Computed properties of InGa3Te3S (P3m1)

The starting structure is that of GaTe (P6_3/mmc), with 1/4 of the Te replaced by S and 1/4 of the Ga replaced by In in one ordered arrangement.

How was it computed?
We optimised the atoms and lattice with plane-wave r2SCAN+D3(BJ) in our DFT code, keeping the symmetry. For comparison we relaxed it with the hybrid HSE06+D3 (VASP) and rVV10 (our DFT code).

Computing times, on virtual CPUs of a shared AMD EPYC server
Method | k-points | One run
r2SCAN+D3(BJ) (our DFT code) | 7×7×2 | 67 s on 1 CPU
r2SCAN+D3(BJ) (GPAW) | 7×7×2 | not given
rVV10 (our DFT code) | 7×7×2 | 41 s on 1 CPU
r2SCAN+D3(BJ) (GPAW, second run) | 7×7×2 | not given
SCAN+rVV10 (VASP) | 7×7×2 | not given
HSE06+D3 (VASP) | 3×3×1 | not given
MN15 (VASP) | 4×4×1 | not given
One run is the wall time to compute the 8-atom cell from scratch, at fixed geometry with those k-points, plus any analysis of its bands, orbitals and charges, which differs between methods. Semilocal runs correct the energies, forces and stresses of HSE06+D3 (VASP) for a coarse k-mesh, and a single run's time leaves them out.

Spin-orbit coupling is left out of the properties listed below, though the crystal holds Te. The formation energy's elemental references include the S8 molecule. HSE06+D3 (VASP): In tests on layered crystals, this functional mostly had a layer's own lattice within 1%, but put the layers 2 to 3% too far apart. The HSE06+D3 k-mesh is coarse, which can put its gap about 0.1 eV off.

What does the calculation predict?
Method | Band gap (eV) | Formation energy (eV/atom) | Volume per atom (Å³) | Bulk modulus (GPa)
r2SCAN+D3(BJ) | 0.89 | −0.494 | 29.46 | n/a
HSE06+D3 | 1.31 | n/a | 29.97 | n/a
rVV10 | 0.20 | −0.393 | 30.66 | 27

In r2SCAN+D3(BJ) the gap is indirect. MN15 typically makes a semiconductor's gap 1.1 eV too wide. The hybrid MN15 in the program VASP disagrees on the band gap, giving 2.41 eV. The machine-learned potential PET-OMAD-S+D3(BJ) disagrees on the volume per atom, giving 27.17 Å³.

What is known of its stability?
At 0 K, r2SCAN+D3(BJ) finds no imaginary vibration at the zone centre.

Where are the atoms?
The crystal is trigonal (P3m1). Its primitive cell in extended XYZ format, in Å:
8
Lattice="-2.0135 3.4875 0 -2.0135 -3.4875 0 0 0 16.7845" pbc="T T T"
S -2.013 1.162 6.716
Ga -2.013 -1.162 3.028
Ga -2.013 1.162 11.286
Ga -2.013 1.162 13.709
In -2.013 -1.162 5.643
Te -2.013 -1.162 14.987
Te -2.013 1.162 1.752
Te -2.013 -1.162 10.018